Relaxed structures from a DFT study of interstitial C in Y2O3 (Ia-3)

They can include metastable forms and reference structures, such as a clean host or a free molecule. Learned potentials proposed many of the starting structures, and made any amorphous part.

A periodic cell (CO48Y32, charge +3, net moment 1 μB), relaxed in HSE06:
81
Lattice="0 0 -10.6087 0 10.6087 0 10.6087 0 0" pbc="T T T"
Y 7.92 2.275 -10.604
Y 2.743 3.014 -10.571
Y 5.306 5.299 -10.601
Y 0.012 5.366 -10.565
Y 2.682 8.259 -10.586
Y 0.01 10.539 -10.569
O 3.836 1.369 -9.576
O 6.807 3.905 -9.583
O 9.131 9.185 -9.611
O 1.502 6.676 -9.537
O 6.669 0.991 -9.225
O 9.56 1.437 -9.172
O 1.044 3.801 -9.225
O 6.354 6.781 -9.238
O 4.269 9.113 -9.247
O 3.935 4.256 -9.112
O 9.237 6.342 -9.094
O 1.388 9.545 -9.099
Y 5.348 2.62 -8.338
Y 0.003 7.95 -8.338
Y 8.152 10.499 -8.104
Y 2.35 5.314 -7.964
Y 7.596 5.307 -7.978
Y 3.022 10.591 -7.987
Y 0.035 2.686 -7.673
Y 5.292 7.937 -7.632
O 1.373 1.045 -6.761
O 3.918 6.353 -6.774
O 6.667 9.508 -6.812
O 4.293 1.484 -6.718
O 6.227 3.894 -6.73
O 9.191 4.181 -6.738
O 1.041 6.856 -6.678
O 9.522 9.148 -6.742
O 1.478 3.943 -6.356
O 6.809 6.681 -6.36
O 3.802 9.228 -6.361
Y 7.687 2.971 -5.461
Y 2.81 2.377 -5.427
Y 0.038 5.425 -5.414
Y 0.141 10.287 -5.43
O 9.69 1.737 -5.34
Y 5.314 5.361 -5.297
Y 2.713 7.602 -5.292
Y 7.932 8.275 -5.307
Y 5.318 10.58 -5.333
C 10.359 2.363 -4.475
O 6.757 1.361 -4.267
O 3.861 3.941 -4.273
O 9.117 6.586 -4.24
O 1.56 9.244 -4.208
O 0.824 1.843 -3.989
O 9.917 3.47 -3.995
O 3.812 1.08 -3.851
O 6.776 4.218 -3.857
O 4.266 6.801 -3.91
O 6.379 9.112 -3.937
O 9.304 9.52 -3.869
O 1.374 6.334 -3.835
Y 5.3 2.637 -2.996
Y 0.012 7.914 -2.953
Y 7.647 10.595 -2.672
Y 3.013 5.304 -2.645
Y 8.233 5.361 -2.583
Y 2.399 10.524 -2.563
Y 5.325 7.948 -2.315
Y 0.066 2.679 -1.893
O 6.685 6.336 -1.504
O 3.937 9.529 -1.509
O 9.263 1.032 -1.445
O 6.368 1.468 -1.421
O 4.285 3.811 -1.387
O 1.421 4.301 -1.397
O 9.549 6.789 -1.365
O 1.077 9.083 -1.36
O 9.119 3.943 -1.058
O 6.809 9.218 -1.074
O 1.549 1.348 -1.038
O 3.834 6.673 -1.046
Y 7.936 7.607 -0.001
Y 5.303 10.593 -0.043

A periodic cell (CO48Y32, charge +4), relaxed in DD-RSH-CAM:
81
Lattice="0 0 -10.6087 0 10.6087 0 10.6087 0 0" pbc="T T T"
Y 7.915 2.284 -10.584
Y 2.731 3.017 -10.598
Y 5.302 5.311 -10.602
Y 0.021 5.359 -10.579
Y 2.695 8.265 -10.576
Y 0.043 10.546 -10.569
O 3.833 1.38 -9.582
O 6.793 3.909 -9.57
O 9.132 9.181 -9.615
O 1.5 6.68 -9.541
O 6.678 1.018 -9.163
O 1.059 3.808 -9.236
O 6.362 6.783 -9.226
O 4.28 9.125 -9.233
O 3.925 4.259 -9.133
O 9.242 6.339 -9.106
O 1.394 9.542 -9.097
O 9.505 1.412 -9.036
Y 5.299 2.647 -8.355
Y 0.022 7.931 -8.343
Y 8.2 10.421 -8.15
Y 2.359 5.327 -7.977
Y 7.604 5.312 -7.981
Y 3.034 10.592 -7.985
Y 0.095 2.707 -7.673
Y 5.304 7.95 -7.619
O 1.402 1.047 -6.752
O 9.196 4.156 -6.752
O 3.923 6.362 -6.777
O 9.53 9.17 -6.754
O 6.689 9.552 -6.778
O 4.304 1.484 -6.71
O 6.261 3.855 -6.723
O 1.044 6.848 -6.68
O 1.49 3.951 -6.361
O 6.806 6.687 -6.355
O 3.814 9.225 -6.355
O 9.631 1.706 -5.473
Y 2.812 2.373 -5.426
Y 7.686 3.079 -5.366
Y 0.048 5.429 -5.412
Y 0.177 10.268 -5.428
Y 5.29 5.374 -5.306
Y 2.718 7.599 -5.287
Y 7.937 8.287 -5.296
Y 5.291 10.565 -5.301
C 10.27 2.29 -4.566
O 6.771 1.384 -4.327
O 3.872 3.936 -4.272
O 9.129 6.582 -4.231
O 1.573 9.231 -4.192
O 0.705 1.763 -4.068
O 9.829 3.373 -4.066
O 4.272 6.8 -3.91
O 6.391 9.129 -3.914
O 9.315 9.521 -3.873
O 3.802 1.091 -3.842
O 6.773 4.249 -3.837
O 1.38 6.33 -3.846
Y 5.288 2.64 -2.985
Y 0.023 7.911 -2.95
Y 7.651 10.598 -2.659
Y 3.02 5.31 -2.646
Y 8.238 5.383 -2.558
Y 2.407 10.512 -2.546
Y 5.323 7.955 -2.3
Y 0.045 2.669 -1.945
O 6.69 6.355 -1.488
O 3.945 9.537 -1.485
O 9.26 1.04 -1.388
O 6.382 1.467 -1.419
O 4.282 3.82 -1.394
O 1.409 4.279 -1.425
O 9.548 6.789 -1.365
O 1.079 9.097 -1.345
O 1.524 1.356 -1.061
O 9.129 3.933 -1.069
O 3.838 6.681 -1.05
O 6.817 9.229 -1.064
Y 7.933 7.595 0
Y 5.314 10.597 -0.024

A periodic cell (CO48Y32, charge +3, net moment 1 μB), relaxed in DD-RSH-CAM:
81
Lattice="0 0 -10.6087 0 10.6087 0 10.6087 0 0" pbc="T T T"
Y 7.921 2.271 -10.604
Y 2.742 3.016 -10.573
Y 5.305 5.299 -10.6
Y 0.01 5.363 -10.563
Y 2.682 8.261 -10.584
Y 0.011 10.538 -10.57
O 3.84 1.373 -9.573
O 6.801 3.899 -9.579
O 9.134 9.184 -9.607
O 1.496 6.677 -9.537
O 6.673 0.99 -9.231
O 9.56 1.43 -9.17
O 1.047 3.804 -9.219
O 6.358 6.774 -9.234
O 4.264 9.117 -9.244
O 3.931 4.254 -9.119
O 9.234 6.344 -9.099
O 1.39 9.541 -9.106
Y 5.347 2.62 -8.339
Y 0.004 7.949 -8.34
Y 8.156 10.5 -8.104
Y 2.347 5.314 -7.964
Y 7.595 5.305 -7.977
Y 3.022 10.589 -7.986
Y 0.034 2.686 -7.671
Y 5.291 7.936 -7.63
O 1.376 1.045 -6.756
O 3.914 6.356 -6.768
O 6.672 9.5 -6.811
O 4.289 1.481 -6.719
O 6.232 3.895 -6.729
O 9.192 4.183 -6.735
O 1.044 6.846 -6.682
O 9.524 9.146 -6.741
O 1.475 3.938 -6.36
O 6.801 6.682 -6.361
O 3.811 9.226 -6.364
Y 7.692 2.975 -5.459
Y 2.808 2.371 -5.426
Y 0.043 5.425 -5.412
Y 0.128 10.295 -5.426
O 9.706 1.759 -5.342
Y 5.31 5.36 -5.297
Y 2.712 7.604 -5.291
Y 7.929 8.274 -5.307
Y 5.323 10.582 -5.335
C 10.365 2.371 -4.479
O 6.75 1.368 -4.261
O 3.864 3.936 -4.271
O 9.126 6.587 -4.236
O 1.547 9.247 -4.212
O 0.815 1.851 -3.993
O 9.929 3.466 -3.998
O 3.809 1.083 -3.854
O 6.781 4.215 -3.864
O 4.263 6.799 -3.907
O 6.381 9.118 -3.934
O 9.296 9.515 -3.874
O 1.379 6.342 -3.839
Y 5.299 2.636 -2.998
Y 0.009 7.915 -2.956
Y 7.641 10.593 -2.669
Y 3.016 5.306 -2.644
Y 8.236 5.362 -2.584
Y 2.398 10.522 -2.564
Y 5.324 7.947 -2.311
Y 0.066 2.678 -1.892
O 6.69 6.339 -1.499
O 3.933 9.525 -1.505
O 9.259 1.036 -1.438
O 6.369 1.461 -1.423
O 4.282 3.817 -1.39
O 1.422 4.297 -1.391
O 9.545 6.784 -1.367
O 1.083 9.086 -1.364
O 9.124 3.94 -1.063
O 6.802 9.216 -1.074
O 1.544 1.349 -1.044
O 3.839 6.676 -1.049
Y 7.937 7.605 0.001
Y 5.301 10.593 -0.042

A periodic cell (CO48Y32, charge +2), relaxed in DD-RSH-CAM:
81
Lattice="0 0 -10.6087 0 10.6087 0 10.6087 0 0" pbc="T T T"
Y 7.9 2.253 -10.555
Y 2.713 2.994 -10.605
Y 0.019 5.339 -10.585
Y 7.959 7.602 -10.59
Y 2.679 8.267 -10.582
Y 5.315 10.58 -10.591
Y 10.602 10.499 -10.547
O 3.825 1.362 -9.555
O 1.475 6.697 -9.585
O 6.798 3.897 -9.547
O 9.125 9.187 -9.525
O 1.048 3.792 -9.305
O 9.581 1.459 -9.221
O 3.956 4.24 -9.17
O 6.374 6.765 -9.226
O 4.265 9.112 -9.216
O 6.684 1.02 -9.108
O 9.242 6.329 -9.104
O 1.389 9.534 -9.083
Y 5.302 2.639 -8.324
Y 0.01 7.926 -8.297
Y 2.404 5.345 -8.041
Y 7.626 5.291 -7.955
Y 8.291 10.582 -7.951
Y 3.007 10.589 -7.947
Y 0.04 2.654 -7.637
Y 5.332 7.95 -7.612
O 3.965 6.369 -6.782
O 6.7 9.541 -6.754
O 1.393 1.058 -6.716
O 4.279 1.488 -6.692
O 6.333 3.803 -6.705
O 9.255 4.214 -6.72
O 1.105 6.811 -6.7
O 9.56 9.079 -6.675
O 1.662 3.971 -6.588
O 9.12 1.34 -6.363
O 6.817 6.666 -6.357
O 3.831 9.224 -6.354
Y 2.747 2.406 -5.427
Y 7.834 2.907 -5.411
Y 0.146 5.338 -5.427
Y 10.556 10.498 -5.392
Y 5.33 5.324 -5.302
Y 2.703 7.622 -5.305
Y 7.944 8.255 -5.285
Y 5.287 10.572 -5.294
C 0.185 3.022 -4.399
O 6.739 1.347 -4.263
O 3.869 3.938 -4.271
O 9.172 6.566 -4.255
O 1.492 9.304 -4.233
O 0.666 1.895 -4.002
O 9.664 3.33 -3.864
O 4.276 6.785 -3.915
O 6.352 9.1 -3.907
O 3.799 1.085 -3.839
O 6.786 4.203 -3.846
O 1.417 6.363 -3.848
O 9.233 9.518 -3.828
Y 5.3 2.636 -3.005
Y 0.013 7.926 -2.998
Y 3.012 5.295 -2.652
Y 8.264 5.342 -2.602
Y 2.389 10.507 -2.571
Y 7.603 10.576 -2.642
Y 5.322 7.929 -2.294
Y 10.573 2.583 -1.853
O 1.387 4.242 -1.466
O 6.709 6.334 -1.5
O 3.94 9.531 -1.483
O 9.198 0.959 -1.377
O 6.34 1.454 -1.385
O 4.278 3.816 -1.403
O 9.55 6.787 -1.383
O 1.081 9.068 -1.362
O 1.517 1.306 -1.044
O 9.085 3.921 -1.026
O 3.84 6.667 -1.039
O 6.792 9.203 -1.037
Y 5.332 5.285 -0.007

A periodic cell (CO48Y32, charge +1, net moment 1 μB), relaxed in DD-RSH-CAM:
81
Lattice="0 0 -10.6087 0 10.6087 0 10.6087 0 0" pbc="T T T"
Y 7.927 2.262 -10.57
Y 2.697 3.004 -10.593
Y 0.015 5.331 -10.575
Y 7.965 7.603 -10.599
Y 2.663 8.289 -10.597
Y 10.603 10.538 -10.56
Y 5.304 10.596 -10.604
O 3.826 1.37 -9.551
O 6.803 3.902 -9.55
O 1.474 6.709 -9.584
O 9.127 9.194 -9.54
O 1.047 3.804 -9.279
O 9.577 1.464 -9.215
O 3.963 4.251 -9.165
O 6.373 6.772 -9.23
O 4.262 9.116 -9.225
O 6.68 1.024 -9.118
O 9.234 6.341 -9.102
O 1.389 9.543 -9.088
Y 5.302 2.641 -8.308
Y 0.008 7.929 -8.29
Y 2.397 5.356 -8.037
Y 8.287 10.579 -7.958
Y 7.63 5.286 -7.948
Y 3.005 10.605 -7.941
Y 0.037 2.651 -7.609
Y 5.327 7.954 -7.614
O 3.967 6.372 -6.785
O 6.687 9.542 -6.758
O 1.384 1.042 -6.737
O 4.256 1.498 -6.679
O 6.352 3.803 -6.697
O 9.262 4.224 -6.743
O 1.09 6.782 -6.682
O 9.543 9.074 -6.681
O 1.688 3.975 -6.596
O 9.092 1.321 -6.386
O 6.812 6.668 -6.358
O 3.824 9.223 -6.356
Y 2.658 2.407 -5.364
Y 7.895 2.911 -5.379
Y 0.176 5.239 -5.361
Y 10.553 10.525 -5.367
Y 5.333 5.309 -5.302
Y 2.689 7.611 -5.301
Y 7.949 8.254 -5.284
Y 5.275 10.59 -5.293
C 0.327 2.963 -4.385
O 6.747 1.346 -4.263
O 3.873 3.934 -4.27
O 9.175 6.556 -4.255
O 1.489 9.279 -4.245
O 0.643 1.66 -3.961
O 9.664 3.346 -3.926
O 4.281 6.782 -3.916
O 6.345 9.104 -3.909
O 3.812 1.08 -3.823
O 6.777 4.211 -3.835
O 1.423 6.368 -3.83
O 9.219 9.501 -3.824
Y 5.303 2.636 -3.013
Y 0.008 7.921 -3.007
Y 3.006 5.284 -2.654
Y 8.286 5.322 -2.615
Y 2.335 10.547 -2.599
Y 7.611 10.585 -2.646
Y 5.311 7.939 -2.295
Y 10.607 2.629 -1.97
O 6.715 6.336 -1.509
O 3.915 9.553 -1.498
O 9.209 0.987 -1.395
O 6.345 1.461 -1.387
O 4.28 3.812 -1.401
O 1.405 4.275 -1.417
O 9.554 6.785 -1.382
O 1.062 9.088 -1.373
O 1.516 1.337 -1.034
O 9.099 3.925 -1.03
O 3.839 6.675 -1.037
O 6.786 9.209 -1.038
Y 5.336 5.286 -0.013

A periodic cell (CO48Y32, net moment 2 μB), relaxed in DD-RSH-CAM:
81
Lattice="0 0 -10.6087 0 10.6087 0 10.6087 0 0" pbc="T T T"
Y 0.018 0.06 -10.605
Y 7.982 2.35 -10.602
Y 2.672 3.044 -10.6
Y 10.599 5.317 -10.595
Y 7.969 7.651 -10.575
Y 5.294 5.405 -10.546
O 6.801 3.956 -9.553
O 1.402 6.703 -9.622
O 9.158 9.271 -9.551
O 3.839 1.401 -9.547
C 4.405 8.973 -9.321
O 9.586 1.535 -9.219
O 1.082 3.86 -9.215
O 1.433 9.592 -9.163
O 6.709 1.086 -9.141
O 3.945 4.29 -9.108
O 9.251 6.377 -9.107
O 6.464 6.792 -9.136
O 3.907 7.817 -9.031
Y 5.332 2.685 -8.301
Y 0.026 7.99 -8.315
Y 8.326 0.032 -7.953
Y 2.356 5.397 -7.971
Y 3.004 0.063 -7.923
Y 7.663 5.301 -7.945
Y 0.042 2.702 -7.602
Y 5.44 7.864 -7.402
O 1.417 1.084 -6.79
O 9.278 4.276 -6.772
O 4.274 1.515 -6.679
O 6.396 3.817 -6.667
O 3.969 6.289 -6.656
O 1.095 6.836 -6.696
O 9.607 9.165 -6.684
O 6.757 9.582 -6.734
O 1.532 3.969 -6.355
O 3.872 9.242 -6.354
O 9.16 1.413 -6.349
O 6.874 6.658 -6.262
Y 0.031 0.035 -5.311
Y 5.339 0.034 -5.295
Y 2.685 2.351 -5.297
Y 8.001 3.022 -5.288
Y 0.043 5.335 -5.304
Y 2.696 7.622 -5.283
Y 8.021 8.35 -5.274
Y 5.343 5.283 -5.244
O 6.817 1.41 -4.252
O 1.51 9.261 -4.269
O 3.858 3.929 -4.227
O 9.167 6.72 -4.246
O 1.071 1.531 -3.931
O 9.598 3.867 -3.915
O 4.307 6.807 -3.903
O 6.384 9.156 -3.915
O 3.95 1.082 -3.818
O 6.73 4.26 -3.779
O 1.418 6.384 -3.815
O 9.26 9.6 -3.828
Y 5.335 2.685 -2.982
Y 0.01 7.98 -3.02
Y 7.651 0.033 -2.658
Y 2.311 0.051 -2.672
Y 3.028 5.315 -2.648
Y 8.326 5.346 -2.632
Y 0.025 2.696 -2.302
Y 5.321 7.996 -2.294
O 9.252 1.093 -1.481
O 1.401 4.285 -1.476
O 3.909 9.598 -1.521
O 6.397 1.53 -1.395
O 4.291 3.856 -1.351
O 6.698 6.402 -1.44
O 9.575 6.826 -1.374
O 0.988 9.194 -1.433
O 9.132 3.95 -1.055
O 3.804 6.709 -1.111
O 6.822 9.286 -1.065
O 1.508 1.427 -1.049
Y 2.513 8.259 -0.153
Y 5.341 0.103 -0.078

A periodic cell (CO48Y32, charge -1, net moment 1 μB), relaxed in DD-RSH-CAM:
81
Lattice="0 0 -10.6087 0 10.6087 0 10.6087 0 0" pbc="T T T"
Y 2.624 8.255 -10.603
Y 10.543 10.561 -10.594
O 3.791 1.354 -9.592
O 6.768 3.898 -9.581
O 1.452 6.63 -9.574
O 9.066 9.174 -9.554
O 1.039 3.767 -9.272
O 6.643 1.013 -9.15
O 9.517 1.439 -9.231
O 3.899 4.214 -9.158
O 9.205 6.307 -9.161
O 6.348 6.779 -9.242
O 4.236 9.107 -9.247
O 1.347 9.511 -9.114
Y 5.277 2.623 -8.337
Y 10.578 7.908 -8.32
Y 2.285 5.248 -7.997
Y 7.586 5.275 -7.988
Y 2.986 10.577 -7.977
Y 8.265 10.576 -7.97
Y 10.598 2.61 -7.645
Y 5.284 7.943 -7.633
O 1.363 1.016 -6.809
O 9.224 4.233 -6.831
O 3.9 6.321 -6.835
O 6.678 9.52 -6.812
O 4.222 1.459 -6.716
O 6.335 3.79 -6.725
O 1.027 6.745 -6.715
O 9.536 9.087 -6.709
O 9.116 1.356 -6.393
O 1.469 3.877 -6.382
O 6.774 6.661 -6.387
O 3.805 9.188 -6.402
Y 2.629 2.272 -5.322
Y 7.962 2.988 -5.339
Y 5.283 5.281 -5.345
Y 10.606 5.266 -5.329
Y 2.632 7.591 -5.333
Y 7.933 8.273 -5.325
Y 5.301 10.594 -5.318
Y 10.583 10.57 -5.327
O 6.896 1.373 -4.284
O 3.814 3.915 -4.3
O 9.114 6.649 -4.29
O 1.394 9.14 -4.298
O 4.233 6.769 -3.956
O 6.358 9.079 -3.951
O 0.987 1.436 -3.932
O 9.557 3.799 -3.945
O 6.715 4.306 -3.896
O 1.365 6.305 -3.853
O 9.204 9.519 -3.84
C 3.994 0.926 -3.681
Y 5.39 2.695 -2.988
Y 10.572 7.898 -3.038
Y 3.004 5.276 -2.681
Y 8.294 5.283 -2.677
Y 7.593 10.584 -2.682
Y 2.148 10.507 -2.593
O 3.628 1.474 -2.491
Y 10.568 2.597 -2.307
Y 5.256 7.948 -2.331
O 9.188 0.991 -1.488
O 1.372 4.211 -1.532
O 6.663 6.336 -1.512
O 3.84 9.447 -1.453
O 6.396 1.472 -1.39
O 4.295 3.918 -1.391
O 9.533 6.737 -1.407
O 0.96 9.03 -1.355
O 9.1 3.882 -1.07
O 3.788 6.666 -1.06
O 6.737 9.203 -1.074
O 1.316 1.348 -0.962
Y 5.227 0.003 -0.091
Y 2.667 2.932 -0.119
Y 7.932 2.267 -0.007
Y 5.275 5.303 -0.014
Y 10.596 5.252 -0.025
Y 7.922 7.577 -0.033

A periodic cell (CO48Y32, charge -2), relaxed in DD-RSH-CAM:
81
Lattice="0 0 -10.6087 0 10.6087 0 10.6087 0 0" pbc="T T T"
Y 0.017 0.012 -10.565
Y 7.976 2.317 -10.551
Y 2.667 2.995 -10.551
Y 0.045 5.328 -10.557
Y 5.32 5.306 -10.545
Y 7.996 7.592 -10.544
O 3.829 1.406 -9.49
O 6.812 3.934 -9.496
O 1.509 6.706 -9.503
O 9.164 9.225 -9.49
O 9.587 1.489 -9.172
O 1.06 3.841 -9.171
O 6.37 6.789 -9.157
O 4.253 9.117 -9.169
O 6.724 1.08 -9.074
O 1.406 9.578 -9.092
O 3.937 4.266 -9.048
O 9.265 6.346 -9.049
Y 5.323 2.618 -8.256
Y 0.044 7.981 -8.25
Y 3.034 0.007 -7.92
Y 8.283 0.005 -7.92
Y 7.62 5.308 -7.895
Y 2.324 5.354 -7.887
Y 0 2.677 -7.567
Y 5.309 7.97 -7.554
O 1.376 1.08 -6.78
O 9.235 4.276 -6.72
O 3.937 6.372 -6.715
O 9.56 9.153 -6.663
O 6.673 9.556 -6.732
O 4.266 1.464 -6.645
O 6.383 3.798 -6.642
O 1.074 6.825 -6.608
O 9.091 1.411 -6.335
O 1.477 3.969 -6.322
O 6.807 6.678 -6.306
O 3.817 9.221 -6.303
Y 10.574 0.033 -5.286
Y 2.659 2.34 -5.302
Y 0.025 5.34 -5.253
Y 5.308 5.275 -5.26
Y 7.975 8.319 -5.284
Y 7.943 2.994 -5.239
Y 2.729 7.685 -5.098
Y 5.196 10.519 -5.088
O 1.324 9.234 -4.332
O 6.75 1.361 -4.199
O 3.816 3.932 -4.222
O 9.137 6.7 -4.206
O 3.849 1.197 -3.869
O 0.993 1.561 -3.929
O 9.565 3.844 -3.87
O 4.344 6.645 -3.876
O 6.482 9.083 -3.898
O 6.699 4.237 -3.763
O 9.224 9.602 -3.788
O 1.409 6.375 -3.737
Y 10.599 7.998 -2.974
O 3.733 9.169 -3.019
Y 5.282 2.606 -2.934
Y 2.225 0.059 -2.687
Y 3.046 5.306 -2.594
Y 8.326 5.298 -2.596
Y 7.608 10.606 -2.582
Y 5.408 7.934 -2.303
Y 0.002 2.676 -2.243
C 4.128 9.744 -1.711
O 9.252 1.061 -1.438
O 1.401 4.277 -1.427
O 6.755 6.276 -1.374
O 1.026 9.151 -1.362
O 6.456 1.574 -1.323
O 4.265 3.816 -1.319
O 9.595 6.787 -1.333
O 1.436 1.445 -0.979
O 9.161 3.941 -0.987
O 3.848 6.669 -0.983
O 6.969 9.205 -0.969
Y 5.298 10.584 -0.056
Y 2.705 8.347 -0.007

A periodic cell (CO48Y32, charge +3, net moment 1 μB), relaxed in DD-RSH-CAM:
81
Lattice="0 0 -10.6087 0 10.6087 0 10.6087 0 0" pbc="T T T"
Y 7.928 2.28 -10.577
Y 2.704 3.009 -10.604
Y 0.015 5.328 -10.581
Y 5.313 5.298 -10.607
Y 2.683 8.267 -10.584
Y 0.04 10.561 -10.566
O 3.825 1.376 -9.578
O 6.798 3.905 -9.563
O 1.486 6.685 -9.56
O 9.125 9.188 -9.601
O 6.676 1.017 -9.152
O 1.055 3.802 -9.238
O 6.365 6.781 -9.23
O 4.275 9.118 -9.234
O 3.935 4.257 -9.147
O 9.237 6.343 -9.112
O 1.395 9.537 -9.102
O 9.519 1.427 -9.034
Y 5.294 2.646 -8.34
Y 0.022 7.93 -8.329
Y 8.224 10.446 -8.127
Y 2.371 5.335 -7.996
Y 7.612 5.304 -7.968
Y 3.026 10.594 -7.971
Y 0.1 2.706 -7.613
Y 5.314 7.952 -7.617
O 1.413 1.039 -6.763
O 9.216 4.201 -6.766
O 3.937 6.372 -6.787
O 6.696 9.556 -6.779
O 4.29 1.485 -6.699
O 6.292 3.836 -6.709
O 1.048 6.841 -6.68
O 9.533 9.187 -6.733
O 1.598 3.996 -6.43
O 6.804 6.684 -6.352
O 3.822 9.221 -6.355
O 9.598 1.707 -5.526
Y 2.763 2.361 -5.399
Y 0.07 5.372 -5.396
Y 0.132 10.347 -5.37
Y 7.749 3.065 -5.323
Y 5.289 5.352 -5.311
Y 2.708 7.599 -5.294
Y 7.945 8.281 -5.293
Y 5.287 10.576 -5.302
C 10.432 2.464 -4.792
O 6.756 1.381 -4.308
O 3.862 3.93 -4.262
O 9.143 6.579 -4.245
O 1.56 9.237 -4.193
O 0.738 1.75 -4.073
O 9.803 3.434 -4.064
O 4.274 6.795 -3.913
O 6.384 9.126 -3.916
O 3.822 1.077 -3.83
O 6.759 4.252 -3.823
O 1.391 6.334 -3.842
O 9.288 9.493 -3.843
Y 5.287 2.638 -2.989
Y 0.021 7.907 -2.957
Y 7.649 10.599 -2.658
Y 3.014 5.304 -2.645
Y 8.259 5.364 -2.578
Y 2.389 10.527 -2.561
Y 5.324 7.952 -2.303
Y 0.016 2.642 -2.042
O 6.703 6.35 -1.495
O 3.936 9.54 -1.488
O 9.247 1.024 -1.377
O 6.377 1.469 -1.407
O 4.275 3.818 -1.394
O 1.395 4.261 -1.444
O 9.551 6.778 -1.37
O 1.072 9.1 -1.347
O 1.511 1.354 -1.072
O 9.12 3.919 -1.077
O 6.808 9.225 -1.058
O 3.843 6.678 -1.048
Y 7.944 7.592 -0.002
Y 5.309 10.599 -0.018

A periodic cell (CO48Y32, charge -1, atomic moments summing to 0.7 μB), relaxed in r2SCAN:
81
Lattice="0 0 -10.6087 0 10.6087 0 10.6087 0 0" pbc="T T T"
Y 5.29 0.006 -10.606
Y 10.579 0.039 -10.584
Y 7.929 2.342 -10.587
Y 2.631 3.011 -10.579
Y 0 5.349 -10.585
Y 5.279 5.327 -10.561
Y 7.968 7.624 -10.563
O 3.795 1.412 -9.52
O 6.779 3.951 -9.529
O 1.487 6.731 -9.541
O 9.108 9.258 -9.519
O 9.537 1.532 -9.209
O 1.025 3.859 -9.202
O 6.333 6.828 -9.188
O 4.225 9.138 -9.208
O 6.668 1.077 -9.102
O 3.905 4.284 -9.064
O 9.237 6.372 -9.063
O 1.363 9.599 -9.105
Y 5.287 2.657 -8.272
Y 0.001 8.001 -8.26
Y 2.978 0.027 -7.934
Y 8.251 0.034 -7.943
Y 7.596 5.329 -7.926
Y 2.295 5.365 -7.917
Y 10.57 2.707 -7.601
Y 5.273 7.987 -7.583
O 1.338 1.095 -6.815
O 9.212 4.312 -6.751
O 3.903 6.393 -6.758
O 6.631 9.604 -6.768
O 4.24 1.505 -6.656
O 6.346 3.816 -6.667
O 9.521 9.159 -6.682
O 1.049 6.86 -6.627
O 9.053 1.431 -6.359
O 1.462 3.986 -6.339
O 6.778 6.704 -6.329
O 3.777 9.258 -6.32
Y 10.538 0.054 -5.324
Y 2.62 2.36 -5.314
Y 7.923 3.022 -5.27
Y 5.276 5.299 -5.296
Y 10.604 5.359 -5.272
Y 7.933 8.337 -5.299
Y 2.677 7.687 -5.168
Y 5.219 10.598 -5.202
O 1.32 9.27 -4.351
O 6.742 1.402 -4.239
O 3.777 3.945 -4.249
O 9.09 6.724 -4.24
O 0.949 1.598 -3.961
O 9.537 3.864 -3.903
O 4.309 6.691 -3.912
O 6.39 9.123 -3.913
O 3.836 1.161 -3.831
O 6.661 4.281 -3.78
O 1.369 6.393 -3.756
O 9.193 9.622 -3.807
Y 5.258 2.666 -2.969
Y 10.572 8.012 -2.993
O 3.627 9.125 -2.848
Y 2.14 0.11 -2.716
Y 7.594 0.028 -2.629
Y 3.001 5.331 -2.622
Y 8.293 5.329 -2.625
Y 10.572 2.716 -2.273
Y 5.403 7.902 -2.312
C 3.993 9.676 -1.644
O 9.206 1.086 -1.477
O 1.361 4.308 -1.462
O 6.347 1.537 -1.352
O 6.719 6.293 -1.401
O 9.564 6.827 -1.354
O 0.988 9.175 -1.374
O 4.24 3.828 -1.339
O 1.401 1.463 -1.003
O 9.105 3.966 -1.006
O 3.811 6.69 -1.004
O 6.904 9.239 -1.016
Y 2.634 8.335 -0.002
